Relaxed structures: GeSiO4

One point defect at a time was put into GeSiO4: O vacancy (next to 2 Si); O vacancy (next to 1 Ge and 1 Si). The perfect cell has 24 atoms. Its lattice was held, and the atoms relaxed.

GeSiO4 (P2221), relaxed in SCAN+rVV10 (VASP):
{"group": "P222_1", "cell": {"a": 4.889, "b": 7.486, "c": 4.863}, "sites": [["Ge", "2d", 0.5, 0.3677, 0.25], ["O", "2a", 0.1234, 0, 0.5], ["O", "2b", 0.3458, 0.5, 0.5], ["O", "4e", 0.241, 0.2369, 0.1129], ["Si", "2c", 0, 0.118, 0.25]]}

A neutral O vacancy (next to 2 Si) in GeSiO4 (P2221), 24-atom cell, relaxed in HSE06 (our DFT code):
23
Lattice="-5.0333 0 -4.9929 5.0333 0 -4.9929 0 -7.5247 0" pbc="T T T"
Si -0.036 -6.647 -8.708
O -1.265 -5.773 -8.114
O 1.989 -3.938 -7.453
O 0.52 -7.463 -7.41
O -1.302 -1.439 -6.413
Ge 2.54 -2.808 -6.259
Ge -2.501 -2.659 -6.161
Si 0.1 -0.708 -6.015
O 1.219 -1.845 -5.675
O -3.914 -1.816 -5.632
O -1.851 -3.762 -4.993
O 3.245 -3.762 -4.993
O 4.49 0 -4.993
O -3.914 -5.709 -4.354
O 1.219 -5.68 -4.31
Si 0.1 -6.817 -3.97
Ge -2.501 -4.865 -3.825
Ge 2.54 -4.717 -3.727
O -1.302 -6.086 -3.573
O 0.52 -0.062 -2.576
O 1.989 -3.587 -2.533
O -1.265 -1.752 -1.872
Si -0.036 -0.878 -1.278

A neutral O vacancy (next to 2 Si) in GeSiO4 (P2221), 24-atom cell, relaxed in PBEsol (our DFT code):
23
Lattice="-4.9845 0 -4.9438 4.9845 0 -4.9438 0 -7.506 0" pbc="T T T"
Si -0.037 -6.624 -8.626
O -1.248 -5.75 -7.967
O 1.877 -3.925 -7.38
O 0.576 -7.441 -7.344
O -1.294 -1.429 -6.431
Ge 2.514 -2.804 -6.198
Ge -2.482 -2.658 -6.1
Si 0.099 -0.704 -5.958
O -3.881 -1.812 -5.5
O 1.211 -1.837 -5.547
O -1.758 -3.753 -4.944
O 3.285 -3.753 -4.944
O 4.382 0 -4.944
O -3.881 -5.694 -4.387
O 1.211 -5.669 -4.34
Si 0.099 -6.802 -3.929
Ge -2.482 -4.848 -3.788
Ge 2.514 -4.702 -3.69
O -1.294 -6.077 -3.457
O 1.877 -3.581 -2.508
O 0.576 -0.065 -2.544
O -1.248 -1.756 -1.921
Si -0.037 -0.882 -1.262

A neutral O vacancy (next to 2 Si) in GeSiO4 (P2221), 24-atom cell, relaxed in r2SCAN (our DFT code):
23
Lattice="-4.9611 0 -4.9196 4.9611 0 -4.9196 0 -7.5065 0" pbc="T T T"
Si -0.04 -6.627 -8.584
O -1.243 -5.75 -7.934
O 0.571 -7.445 -7.311
O 1.889 -3.933 -7.343
O -1.288 -1.428 -6.384
Ge 2.505 -2.807 -6.17
Ge -2.471 -2.652 -6.066
Si 0.103 -0.705 -5.929
O -3.866 -1.809 -5.48
O 1.204 -1.845 -5.538
O -1.769 -3.753 -4.92
O 3.26 -3.753 -4.92
O 4.358 0 -4.92
O -3.866 -5.698 -4.359
O 1.204 -5.662 -4.301
Si 0.103 -6.801 -3.911
Ge -2.471 -4.855 -3.773
Ge 2.505 -4.699 -3.669
O -1.288 -6.078 -3.455
O 1.889 -3.574 -2.496
O 0.571 -0.062 -2.528
O -1.243 -1.757 -1.905
Si -0.04 -0.879 -1.255

A neutral O vacancy (next to 2 Si) in GeSiO4 (P2221), 24-atom cell, relaxed in SCAN+rVV10 (VASP):
23
Lattice="-4.889 0 -4.8628 4.889 0 -4.8628 0 -7.486 0" pbc="T T T"
Si -0.046 -6.614 -8.486
O -1.222 -5.731 -7.799
O 1.814 -3.927 -7.262
O 0.603 -7.427 -7.233
O -1.272 -1.415 -6.349
Ge 2.469 -2.806 -6.103
Ge -2.441 -2.639 -5.987
Si 0.109 -0.699 -5.858
O -3.82 -1.794 -5.366
O 1.19 -1.841 -5.433
O -1.701 -3.743 -4.863
O 3.259 -3.743 -4.863
O 4.243 0 -4.863
O -3.82 -5.692 -4.36
O 1.19 -5.645 -4.293
Si 0.109 -6.787 -3.867
Ge -2.441 -4.847 -3.738
Ge 2.469 -4.68 -3.623
O -1.272 -6.071 -3.377
O 1.814 -3.559 -2.464
O 0.603 -0.059 -2.492
O -1.222 -1.755 -1.927
Si -0.046 -0.872 -1.239

A neutral O vacancy (next to 1 Ge and 1 Si) in GeSiO4 (P2221), 24-atom cell, relaxed in HSE06 (our DFT code):
23
Lattice="-5.0333 0 -4.9929 5.0333 0 -4.9929 0 -7.5247 0" pbc="T T T"
Si 0.047 -6.578 -8.776
O -1.165 -5.679 -8.159
O 0.503 -0.092 -7.62
O 2.557 -4.375 -7.179
O -1.362 -1.781 -6.873
Si -0.021 -1.014 -6.407
Ge 2.604 -2.924 -6.245
Ge -2.614 -2.737 -6.141
O 1.082 -2.12 -6.016
O -3.888 -1.601 -5.831
O 4.451 -7.369 -5.053
O -0.368 -0.057 -5.129
O -1.997 -3.509 -4.724
O 3.117 -3.458 -4.67
O -3.693 -5.739 -4.258
O 1.17 -5.587 -4.333
Si -0.104 -6.512 -3.957
Ge -2.132 -5.023 -3.801
Ge 2.51 -4.702 -3.631
O 0.161 -7.262 -2.558
O 1.809 -3.958 -2.228
O -1.317 -1.726 -1.829
Si -0.137 -0.751 -1.318

A neutral O vacancy (next to 1 Ge and 1 Si) in GeSiO4 (P2221), 24-atom cell, relaxed in PBEsol (our DFT code):
23
Lattice="-4.9845 0 -4.9438 4.9845 0 -4.9438 0 -7.506 0" pbc="T T T"
Si 0.038 -6.567 -8.682
O -1.159 -5.684 -7.986
O 0.572 -0.097 -7.542
O 2.425 -4.39 -7.105
O -1.334 -1.791 -6.883
Si -0.012 -1.016 -6.34
Ge 2.591 -2.928 -6.181
Ge -2.586 -2.723 -6.091
O 1.086 -2.1 -5.851
O -3.83 -1.562 -5.698
O -0.436 -0.056 -5.079
O 4.322 -7.365 -4.981
O -1.91 -3.488 -4.683
O 3.2 -3.475 -4.627
O 1.167 -5.569 -4.356
O -3.683 -5.717 -4.301
Si -0.107 -6.484 -3.921
Ge -2.124 -5.014 -3.776
Ge 2.494 -4.69 -3.591
O 0.201 -7.215 -2.512
O 1.709 -3.923 -2.225
O -1.281 -1.745 -1.879
Si -0.14 -0.748 -1.293

A neutral O vacancy (next to 1 Ge and 1 Si) in GeSiO4 (P2221), 24-atom cell, relaxed in r2SCAN (our DFT code):
23
Lattice="-4.9611 0 -4.9196 4.9611 0 -4.9196 0 -7.5065 0" pbc="T T T"
Si 0.036 -6.565 -8.633
O -1.153 -5.679 -7.946
O 0.565 -0.095 -7.502
O 2.429 -4.375 -7.084
O -1.332 -1.786 -6.841
Si -0.011 -1.019 -6.309
Ge 2.581 -2.929 -6.153
Ge -2.581 -2.717 -6.062
O 1.08 -2.109 -5.841
O -3.817 -1.561 -5.672
O 4.303 -7.362 -4.951
O -0.42 -0.067 -5.048
O -1.912 -3.503 -4.675
O 3.176 -3.486 -4.61
O -3.666 -5.718 -4.27
O 1.168 -5.579 -4.327
Si -0.104 -6.489 -3.902
Ge -2.11 -5.018 -3.763
Ge 2.481 -4.692 -3.571
O 0.199 -7.214 -2.496
O 1.704 -3.908 -2.224
O -1.277 -1.74 -1.857
Si -0.142 -0.741 -1.283
